Crystal record: La2Ru4Al3InB2 (I4mm)

La2Ru4Al3InB2 was derived from LaRu2Al2B (P4/mmm) by replacing 25% of the Al by In in an ordered pattern.

r2SCAN: meta-GGA DFT (VASP), gave the structure
PBEsol: plane-wave DFT (VASP), relaxed for itself
PET-MAD-S 1.6: machine-learned potential, relaxed for itself

Computing times, on virtual CPUs of a shared Intel Xeon server
Method | k-points | One run
r2SCAN (VASP) | 6×6×6 | 2.9 min on 6 CPUs
PBEsol (VASP) | 6×6×6 | 3.4 min on 2 CPUs
OFR2 (VASP) | 6×6×6 | 11 min on 16 CPUs
PET-MAD-S 1.6 | n/a | under 1 s on 1 CPU
One run is the wall time to compute the 12-atom cell from scratch, at fixed geometry with those k-points, plus any analysis of its bands, orbitals and charges, which differs between methods.

The density of states is a broadened average over interpolated bands, and can be 20% or more from the value at the Fermi level itself.

The crystal is tetragonal (I4mm). Its primitive cell in POSCAR format:
La2Ru4Al3InB2
1.0
-4.2385 4.2385 0
-4.2385 -4.2385 0
4.2385 0 5.7684
B In Al Ru La
2 1 3 4 2
Direct
0.2472 0.2472 0.4943
0.7472 0.7472 0.4943
0.1112 0.6112 0.2225
0.6293 0.1293 0.2585
0.3777 0.8777 0.7554
0.8717 0.3717 0.7434
0.5076 0.0076 0.5126
0.005 0.505 0.5126
0.005 0.0076 0.5126
0.5076 0.505 0.5126
0.9953 0.9953 0.9906
0.4953 0.4953 0.9906

At 0 K, PET-MAD-S 1.6 finds no imaginary vibration in a supercell of 48 atoms.

Property | r2SCAN | PBEsol | PET-MAD-S 1.6
Formation energy (eV/atom) | −0.638 | −0.556 | −0.637
Volume per atom (Å³) | 17.27 | 16.86 | 17.14
Bulk modulus (GPa) | n/a | n/a | 118
Density of states within 0.4 eV of E_F (states/eV per atom) | 0.37 | 0.41 | n/a

It has no band gap in r2SCAN, and the states at the Fermi level are mainly Ru d.